Orthorhombic WTiO4 from first principles

The starting structure is that of TiO2 (Pbcn), with 1/2 of the Ti replaced by W in one ordered arrangement.

How was it computed?
The geometry is from r2SCAN (our DFT code, 500 eV cutoff) under symmetry constraints. Single-point runs followed with the hybrid HSE06 (our DFT code). Values from PBEsol (our DFT code) and the machine-learned potential MACE-MPA-0 follow a separate relaxation.

Computing times, on virtual CPUs of a shared Intel Xeon server
Method | k-points | One run
r2SCAN (our DFT code) | 7×7×6 | 2 min on 1 CPU
r2SCAN (VASP) | 7×7×6 | not given
PBEsol (our DFT code) | 7×7×6 | 84 s on 1 CPU
r2SCAN (our DFT code, second run) | 7×7×6 | 78 s on 1 CPU
HSE06 (our DFT code) | 7×7×6 | 2.4 min on 6 CPUs
HSEsol (our DFT code) | 7×7×6 | 2.2 min on 6 CPUs
MACE-MPA-0 | n/a | under 1 s on 1 CPU
PBEsol+DMFT (w2dynamics) | 8×8×6 | not given
One run is the wall time to compute the 12-atom cell from scratch, at fixed geometry with those k-points, plus any analysis of its bands, orbitals and charges, which differs between methods. DMFT's k-points and times are for primitive cells, which can have fewer atoms, and one run covers its bands and all the iterations of its loop.

HSE06 tends to make a metal's bands too wide and its moments too large, so a GGA is often nearer to measurement. The density of states is a broadened average over interpolated bands, and can be 20% or more from the value at the Fermi level itself.

Where are the atoms?
The crystal is orthorhombic (P21212). Its primitive cell in POSCAR format:
WTiO4
1.0
4.6517 0 0
0 5.001 0
0 0 5.5622
O Ti W
8 2 2
Direct
0.268 0.661 0.1171
0.768 0.839 0.8829
0.232 0.161 0.8829
0.732 0.339 0.1171
0.2683 0.1683 0.3951
0.7683 0.3317 0.6049
0.2317 0.6683 0.6049
0.7317 0.8317 0.3951
0.5 0 0.1011
0 0.5 0.8989
0.5 0.5 0.3867
0 0 0.6133

What does the calculation predict?
Property | Method and value
Formation energy (eV/atom) | r2SCAN gives −2.592, PBEsol gives −2.471
Volume per atom (Å³) | r2SCAN gives 10.78, PBEsol gives 10.69, MACE-MPA-0 gives 11.34
Density of states within 0.4 eV of E_F (states/eV per atom) | r2SCAN gives 0.56, HSE06 gives 0.31, PBEsol gives 0.57
Highest phonon at Γ (cm⁻¹) | PBEsol gives 691, MACE-MPA-0 gives 632

It has no band gap in r2SCAN, and the states at the Fermi level are mainly Ti d and W d. It has none in HSE06 or HSEsol either. Dynamical mean-field theory (PBEsol+DMFT in w2dynamics; U = 4.6 eV and J = 0.57 eV on Ti d; a static U of 8 eV on O p) describes the paramagnet at 600 K. Such results depend on U and J, and some true Mott insulators stay metals. The paramagnet is a Fermi liquid. It has a mass enhancement of 1.1 and no large unscreened d moment.

What is known of its stability?
At 0 K, PBEsol finds it unstable, with imaginary vibration at the zone centre (down to 138i cm⁻¹).